Relaxed structures: CdZnO2

A uniaxial stress strained CdZnO2 along [0001]. Positive strain is tensile. Indices refer to the conventional cell of the ordered crystal (P3m1). The atoms and the rest of the lattice relaxed, so that the only stress is the imposed one.

CdZnO2 (P3m1), -1.5% uniaxial strain along [0001], relaxed in PBEsol (VASP):
{"group": "P3m1", "cell": {"a": 3.407, "c": 16.616}, "sites": [["Cd", "1a", 0, 0, 0.1642], ["Cd", "1b", "1/3", "2/3", 0.3482], ["Cd", "1b", "1/3", "2/3", 0.9801], ["O", "1a", 0, 0, 0.0334], ["O", "1a", 0, 0, 0.4007], ["O", "1a", 0, 0, 0.6982], ["O", "1b", "1/3", "2/3", 0.2175], ["O", "1b", "1/3", "2/3", 0.549], ["O", "1b", "1/3", "2/3", 0.8476], ["Zn", "1a", 0, 0, 0.5176], ["Zn", "1a", 0, 0, 0.8161], ["Zn", "1b", "1/3", "2/3", 0.6668]]}

CdZnO2 (P3m1), -0.75% uniaxial strain along [0001], relaxed in PBEsol (VASP):
{"group": "P3m1", "cell": {"a": 3.396, "c": 16.743}, "sites": [["Cd", "1a", 0, 0, 0.1638], ["Cd", "1b", "1/3", "2/3", 0.3476], ["Cd", "1b", "1/3", "2/3", 0.9798], ["O", "1a", 0, 0, 0.0339], ["O", "1a", 0, 0, 0.401], ["O", "1a", 0, 0, 0.6987], ["O", "1b", "1/3", "2/3", 0.2179], ["O", "1b", "1/3", "2/3", 0.5494], ["O", "1b", "1/3", "2/3", 0.8482], ["Zn", "1a", 0, 0, 0.517], ["Zn", "1a", 0, 0, 0.8158], ["Zn", "1b", "1/3", "2/3", 0.6664]]}

CdZnO2 (P3m1), +0.75% uniaxial strain along [0001], relaxed in PBEsol (VASP):
{"group": "P3m1", "cell": {"a": 3.375, "c": 16.996}, "sites": [["Cd", "1a", 0, 0, 0.1629], ["Cd", "1b", "1/3", "2/3", 0.3464], ["Cd", "1b", "1/3", "2/3", 0.9792], ["O", "1a", 0, 0, 0.0348], ["O", "1a", 0, 0, 0.4016], ["O", "1a", 0, 0, 0.6997], ["O", "1b", "1/3", "2/3", 0.2185], ["O", "1b", "1/3", "2/3", 0.5501], ["O", "1b", "1/3", "2/3", 0.8494], ["Zn", "1a", 0, 0, 0.5159], ["Zn", "1a", 0, 0, 0.8153], ["Zn", "1b", "1/3", "2/3", 0.6656]]}

CdZnO2 (P3m1), +1.5% uniaxial strain along [0001], relaxed in PBEsol (VASP):
{"group": "P3m1", "cell": {"a": 3.364, "c": 17.123}, "sites": [["Cd", "1a", 0, 0, 0.1625], ["Cd", "1b", "1/3", "2/3", 0.3459], ["Cd", "1b", "1/3", "2/3", 0.9789], ["O", "1a", 0, 0, 0.0353], ["O", "1a", 0, 0, 0.4018], ["O", "1a", 0, 0, 0.7002], ["O", "1b", "1/3", "2/3", 0.2188], ["O", "1b", "1/3", "2/3", 0.5504], ["O", "1b", "1/3", "2/3", 0.85], ["Zn", "1a", 0, 0, 0.5153], ["Zn", "1a", 0, 0, 0.8151], ["Zn", "1b", "1/3", "2/3", 0.6652]]}

CdZnO2 (P3m1), +1.5% uniaxial strain along [0001], other dimensions held, relaxed in PBEsol (VASP):
{"group": "P3m1", "cell": {"a": 3.385, "c": 17.123}, "sites": [["Cd", "1a", 0, 0, 0.1629], ["Cd", "1b", "1/3", "2/3", 0.3462], ["Cd", "1b", "1/3", "2/3", 0.9794], ["O", "1a", 0, 0, 0.0351], ["O", "1a", 0, 0, 0.4014], ["O", "1a", 0, 0, 0.7], ["O", "1b", "1/3", "2/3", 0.2186], ["O", "1b", "1/3", "2/3", 0.5501], ["O", "1b", "1/3", "2/3", 0.8499], ["Zn", "1a", 0, 0, 0.5154], ["Zn", "1a", 0, 0, 0.8152], ["Zn", "1b", "1/3", "2/3", 0.6653]]}
